Relaxed structures: Ta2Co2AlSb

Films of Ta2Co2AlSb with (110) faces were cut to different thicknesses. Each has the bulk's composition, and bare surfaces. Indices refer to the conventional cell of the ordered crystal (I-42d). The in-plane lattice was held at the bulk's, and all atoms relaxed.

The (110) surface of Ta2Co2AlSb (I-42d), 4.1 Å film, relaxed in r2SCAN:
12
Lattice="7.1228 -0.0005 0 -2.3706 6.7167 0 0 0 15.0746" pbc="T T F"
Sb -2.341 6.649 6.146
Al 2.371 3.404 6.52
Co 0 2.534 6.583
Ta 0.015 5.029 6.676
Co 2.336 5.894 6.695
Ta 4.755 1.676 6.789
Ta 1.193 1.677 8.286
Ta 3.577 5.029 8.399
Co -1.225 5.894 8.38
Co 3.562 2.533 8.492
Al -1.19 3.404 8.555
Sb 1.221 6.649 8.928

The (110) surface of Ta2Co2AlSb (I-42d), 4.1 Å film, relaxed in PBEsol:
12
Lattice="7.0931 0 0 -2.3602 6.6889 0 0 0 15.0746" pbc="T T F"
Sb -2.332 6.614 6.145
Al 2.362 3.398 6.523
Co -0.007 2.53 6.57
Ta 0.015 5.015 6.665
Co 2.322 5.873 6.696
Ta 4.75 1.654 6.809
Ta 1.203 1.654 8.266
Ta 3.562 5.015 8.41
Co -1.225 5.873 8.379
Co 3.539 2.53 8.505
Al -1.184 3.398 8.551
Sb 1.214 6.614 8.93

The (110) surface of Ta2Co2AlSb (I-42d), 6.1 Å film, relaxed in r2SCAN:
18
Lattice="7.1228 -0.0005 0 -2.3706 6.7167 0 0 0 17.1231" pbc="T T F"
Sb -2.317 6.656 6.266
Ta 4.81 1.725 6.614
Co -0.026 2.544 6.64
Al 2.299 3.424 6.596
Ta -0.01 4.966 6.587
Co 2.351 5.885 6.631
Co 3.637 2.513 8.535
Sb 3.533 0.02 8.562
Ta 1.126 1.723 8.562
Al -1.181 3.356 8.562
Ta 3.597 5.014 8.562
Co -1.154 5.809 8.588
Al 7.035 0.051 10.527
Ta 4.813 1.715 10.536
Co -0.031 2.536 10.483
Ta -0.02 4.965 10.509
Co 2.361 5.899 10.492
Sb 2.451 3.328 10.857

The (110) surface of Ta2Co2AlSb (I-42d), 6.1 Å film, relaxed in PBEsol:
18
Lattice="7.0931 0 0 -2.3602 6.6889 0 0 0 17.1231" pbc="T T F"
Sb -2.307 6.63 6.276
Ta 4.795 1.711 6.623
Co -0.023 2.533 6.644
Al 2.293 3.406 6.602
Ta -0.009 4.95 6.589
Co 2.342 5.86 6.632
Co 3.615 2.508 8.54
Sb 3.517 0.021 8.562
Ta 1.127 1.712 8.562
Al -1.178 3.343 8.562
Ta 3.576 4.998 8.562
Co -1.156 5.79 8.583
Al 7.01 0.049 10.521
Ta 4.789 1.706 10.534
Co -0.03 2.523 10.479
Ta -0.012 4.943 10.5
Co 2.352 5.875 10.491
Sb 2.439 3.314 10.848

The (110) surface of Ta2Co2AlSb (I-42d), 8.2 Å film, relaxed in r2SCAN:
24
Lattice="7.1228 -0.0005 0 -2.3706 6.7167 0 0 0 19.1716" pbc="T T F"
Sb -2.307 6.67 6.204
Ta 4.812 1.722 6.607
Al 2.263 3.428 6.631
Ta -0.014 4.976 6.592
Co -0.051 2.545 6.667
Co 2.363 5.907 6.656
Ta 1.101 1.645 8.53
Co 3.614 2.521 8.501
Ta 3.659 5.048 8.494
Co -1.171 5.834 8.541
Sb 3.555 0.01 8.629
Al -1.18 3.351 8.602
Sb 2.37 3.368 10.543
Co 0.014 2.476 10.631
Ta -0.084 5.004 10.642
Al -2.365 6.709 10.57
Ta 4.844 1.689 10.678
Co 2.429 5.879 10.67
Al 3.448 0.07 12.54
Co 3.548 2.548 12.516
Co -1.236 5.903 12.504
Ta 1.172 1.617 12.579
Ta 3.627 5.08 12.564
Sb -1.122 3.312 12.968

The (110) surface of Ta2Co2AlSb (I-42d), 8.2 Å film, relaxed in PBEsol:
24
Lattice="7.0931 0 0 -2.3602 6.6889 0 0 0 19.1716" pbc="T T F"
Sb -2.3 6.642 6.222
Ta 4.787 1.713 6.618
Al 2.262 3.411 6.631
Ta -0.013 4.961 6.599
Co -0.048 2.535 6.672
Co 2.349 5.883 6.66
Ta 1.105 1.639 8.531
Co 3.597 2.51 8.51
Ta 3.639 5.026 8.5
Co -1.166 5.811 8.543
Sb 3.54 0.009 8.635
Al -1.173 3.337 8.609
Sb 2.36 3.354 10.537
Co 0.014 2.467 10.628
Ta -0.075 4.984 10.641
Al -2.353 6.681 10.563
Ta 4.819 1.681 10.672
Co 2.416 5.854 10.662
Al 3.442 0.067 12.541
Co 3.529 2.539 12.511
Co -1.228 5.879 12.5
Ta 1.167 1.616 12.573
Ta 3.607 5.058 12.554
Sb -1.12 3.298 12.95

The (110) surface of Ta2Co2AlSb (I-42d), 10.2 Å film, relaxed in r2SCAN:
30
Lattice="7.1228 -0.0005 0 -2.3706 6.7167 0 0 0 21.2201" pbc="T T F"
Sb -2.31 6.681 6.214
Ta 4.811 1.751 6.599
Al 2.253 3.428 6.632
Ta -0.033 4.972 6.577
Co 2.369 5.9 6.618
Co -0.057 2.55 6.667
Ta 1.098 1.657 8.549
Co 3.616 2.516 8.514
Ta 3.65 5.042 8.496
Co -1.166 5.837 8.548
Sb 3.551 0.007 8.562
Al -1.175 3.361 8.614
Ta 4.828 1.623 10.61
Co -0.005 2.494 10.613
Sb 2.392 3.347 10.61
Ta -0.031 5.061 10.61
Co 2.398 5.891 10.607
Al -2.354 6.705 10.61
Al 1.192 6.706 12.606
Ta 1.212 1.596 12.725
Co 3.583 2.469 12.706
Sb 5.928 3.365 12.658
Ta 3.555 5.13 12.671
Co -1.14 5.874 12.672
Ta 4.702 1.597 14.621
Co -0.024 2.519 14.602
Al 2.27 3.451 14.588
Ta 0.053 5.093 14.643
Co 2.329 5.921 14.553
Sb -2.316 6.672 15.006

The (110) surface of Ta2Co2AlSb (I-42d), 10.2 Å film, relaxed in PBEsol:
30
Lattice="7.0931 0 0 -2.3602 6.6889 0 0 0 21.2201" pbc="T T F"
Sb -2.302 6.65 6.232
Ta 4.783 1.736 6.616
Al 2.26 3.406 6.626
Ta -0.026 4.956 6.589
Co 2.353 5.877 6.634
Co -0.051 2.537 6.673
Co 3.597 2.507 8.527
Ta 3.627 5.022 8.506
Sb 3.533 0.008 8.578
Ta 1.097 1.654 8.553
Al -1.172 3.349 8.622
Co -1.163 5.816 8.553
Ta 4.804 1.62 10.61
Co -0.003 2.486 10.612
Sb 2.383 3.333 10.61
Ta -0.027 5.038 10.61
Co 2.388 5.865 10.608
Al -2.342 6.676 10.61
Sb 5.901 3.354 12.642
Al 1.185 6.68 12.598
Ta 1.204 1.598 12.714
Co 3.565 2.462 12.693
Ta 3.538 5.104 12.667
Co -1.139 5.851 12.667
Co 2.324 5.893 14.547
Ta 4.687 1.601 14.604
Co -0.026 2.515 14.586
Al 2.273 3.424 14.594
Ta 0.05 5.064 14.631
Sb -2.304 6.647 14.988
